Computed properties of AgCuAl2 (R3m)

The starting structure is that of Al (Fm-3m), with 1/4 of the Al replaced by Ag and 1/4 of the Al replaced by Cu in one ordered arrangement.

Method
VASP relaxed the cell in PBE, with PBE PAW potentials (Al, Cu, Ag), a 500 eV cutoff, Gaussian smearing of 0.1 eV. A copy was also relaxed with the machine-learned potential MACE-MPA-0.

Computing times, on virtual CPUs of a shared server
Method | k-points | One run
PBE (VASP) | 14×14×14 | 2.4 min on 1 CPU
MACE-MPA-0 | n/a | under 1 s on 1 CPU
One run is the wall time to compute the 4-atom cell from scratch, at fixed geometry with those k-points, plus any analysis of its bands, orbitals and charges, which differs between methods.

The density of states is a broadened average over interpolated bands, and can be 20% or more from the value at the Fermi level itself. The Fermi velocity is from interpolated bands, which at times puts it 10 to 20% too low.

Properties
Property | PBE | MACE-MPA-0
Formation energy (eV/atom) | −0.035 | −0.025
Volume per atom (Å³) | 15.59 | 15.55
Bulk modulus (GPa) | n/a | 92
Density of states at E_F (states/eV per atom) | 0.30 | n/a
Mean Fermi velocity (10⁵ m/s) | 8.1 | n/a

It has no band gap in PBE.

Stability
At 0 K, MACE-MPA-0 finds no imaginary vibration in a supercell of 64 atoms.

Structure
The crystal is trigonal (R3m). Its primitive cell in POSCAR format:
AgCuAl2
1.0
1.443 2.4993 0
-1.443 2.4993 0
0 -1.6662 8.6466
Al Cu Ag
2 1 1
Direct
0.9994 0.9994 0.9983
0.2447 0.2447 0.7341
0.5037 0.5037 0.5111
0.7522 0.7522 0.2565